Relaxed structures: NiCO3

In NiCO3, one Ni atom in 8 was replaced by Cu or Au. All runs used one cell of 40 atoms, in which the atoms and the lattice relaxed.

Cu substituting for Ni in NiCO3 (R-3c), 1 in 8, spin-polarized, relaxed in PBEsol (VASP):
{"group": "R-3", "cell": {"a": 9.158, "c": 14.519}, "sites": [["C", "6c", 0, 0, 0.2504], ["C", "18f", 0.0011, 0.5017, 0.249], ["Cu", "3a", 0, 0, 0], ["Ni", "3b", 0, 0, 0.5], ["Ni", "9d", 0, 0.5, 0.5], ["Ni", "9e", 0, 0.5, 0], ["O", "18f", 0, 0.6404, 0.7495], ["O", "18f", 0.0006, 0.1416, 0.7495], ["O", "18f", 0.024, 0.8337, 0.5833], ["O", "18f", 0.0251, 0.1938, 0.0865]]}

Au substituting for Ni in NiCO3 (R-3c), 1 in 8, spin-polarized, relaxed in PBEsol (VASP):
{"group": "R-3", "cell": {"a": 9.232, "c": 14.778}, "sites": [["Au", "3a", 0, 0, 0], ["C", "6c", 0, 0, 0.252], ["C", "18f", 0.0075, 0.5059, 0.2464], ["Ni", "3b", 0, 0, 0.5], ["Ni", "9d", 0, 0.5, 0.5], ["Ni", "9e", 0, 0.5, 0], ["O", "18f", 0.001, 0.3627, 0.2522], ["O", "18f", 0.0017, 0.1413, 0.748], ["O", "18f", 0.0212, 0.8363, 0.583], ["O", "18f", 0.0277, 0.2035, 0.0954]]}

Au substituting for Ni in NiCO3 (R-3c), 1 in 8, spin-polarized, relaxed in r2SCAN (VASP):
{"group": "R-3", "cell": {"a": 9.281, "c": 14.89}, "sites": [["Au", "3a", 0, 0, 0], ["C", "6c", 0, 0, 0.2518], ["C", "18f", 0.0072, 0.5055, 0.2467], ["Ni", "3b", 0, 0, 0.5], ["Ni", "9d", 0, 0.5, 0.5], ["Ni", "9e", 0, 0.5, 0], ["O", "18f", 0.0008, 0.3635, 0.2521], ["O", "18f", 0.0016, 0.1401, 0.7482], ["O", "18f", 0.0229, 0.8364, 0.5831], ["O", "18f", 0.0285, 0.2045, 0.0946]]}
